Relaxed structures: Y2LuScO6

One point defect at a time was put into Y2LuScO6: Y vacancy (site 1 of 2); Sc-on-Y antisite (site 1 of 2). The perfect cell has 30 atoms. Its lattice was held, and the atoms relaxed.

Y2LuScO6 (R3), relaxed in r2SCAN (VASP):
{"group": "R3", "cell": {"a": 5.658, "c": 15.839}, "sites": [["Lu", "3a", 0, 0, 0.0044], ["O", "9b", 0.0022, 0.6969, 0.4036], ["O", "9b", 0.0279, 0.3047, 0.5981], ["Sc", "3a", 0, 0, 0.6942], ["Y", "3a", 0, 0, 0.297], ["Y", "3a", 0, 0, 0.4991]]}

Y2LuScO6 (R3), relaxed in PBEsol (VASP):
{"group": "R3", "cell": {"a": 5.624, "c": 15.754}, "sites": [["Lu", "3a", 0, 0, 0.0045], ["O", "9b", 0.0024, 0.6978, 0.4035], ["O", "9b", 0.0283, 0.3047, 0.598], ["Sc", "3a", 0, 0, 0.6942], ["Y", "3a", 0, 0, 0.2973], ["Y", "3a", 0, 0, 0.4992]]}

A neutral Sc-on-Y antisite (site 1 of 2) in Y2LuScO6 (R3), 30-atom cell, relaxed in r2SCAN (VASP):
30
Lattice="2.8289 4.8998 0 5.6578 0 0 0 0 -15.8389" pbc="T T T"
Lu 0 0 -15.771
Sc 2.829 1.633 -15.425
O 6.528 1.785 -14.708
O 3.94 3.254 -14.708
O 6.505 4.761 -14.708
Y 5.658 3.267 -13.143
O 4.714 1.925 -11.53
O 7.292 3.12 -11.53
O 4.967 4.755 -11.53
Y 0 0 -11.014
Lu 2.829 1.633 -10.363
Sc 5.658 3.267 -9.99
O 6.492 1.457 -9.315
O 3.674 3.449 -9.315
O 6.808 4.894 -9.315
Sc 0 0 -7.921
O 4.975 1.461 -6.496
O 7.563 3.578 -6.496
O 4.436 4.761 -6.496
Y 2.829 1.633 -6.004
Lu 5.658 3.267 -5.337
Sc 0 0 -4.953
O 3.686 0.154 -4.282
O 1.119 1.631 -4.282
O 3.682 3.115 -4.282
Y 2.829 1.633 -2.726
O 1.891 0.279 -1.105
O 4.471 1.498 -1.105
O 2.125 3.123 -1.105
Y 5.658 3.267 -0.549

A neutral Sc-on-Y antisite (site 1 of 2) in Y2LuScO6 (R3), 30-atom cell, relaxed in PBEsol (VASP):
30
Lattice="2.8122 4.8708 0 5.6243 0 0 0 0 -15.7535" pbc="T T T"
Lu 0 0 -15.683
Sc 2.812 1.624 -15.341
O 6.489 1.779 -14.629
O 3.92 3.233 -14.629
O 6.464 4.73 -14.629
Y 5.624 3.247 -13.07
O 4.684 1.915 -11.472
O 7.248 3.099 -11.472
O 4.941 4.728 -11.472
Y 0 0 -10.952
Lu 2.812 1.624 -10.305
Sc 5.624 3.247 -9.939
O 6.449 1.447 -9.268
O 3.652 3.433 -9.268
O 6.771 4.862 -9.268
Sc 0 0 -7.877
O 4.947 1.452 -6.462
O 7.517 3.558 -6.462
O 4.408 4.731 -6.462
Y 2.812 1.624 -5.963
Lu 5.624 3.247 -5.308
Sc 0 0 -4.926
O 3.662 0.157 -4.26
O 1.117 1.62 -4.26
O 3.657 3.093 -4.26
Y 2.812 1.624 -2.708
O 1.879 0.279 -1.1
O 4.443 1.488 -1.1
O 2.114 3.104 -1.1
Y 5.624 3.247 -0.539
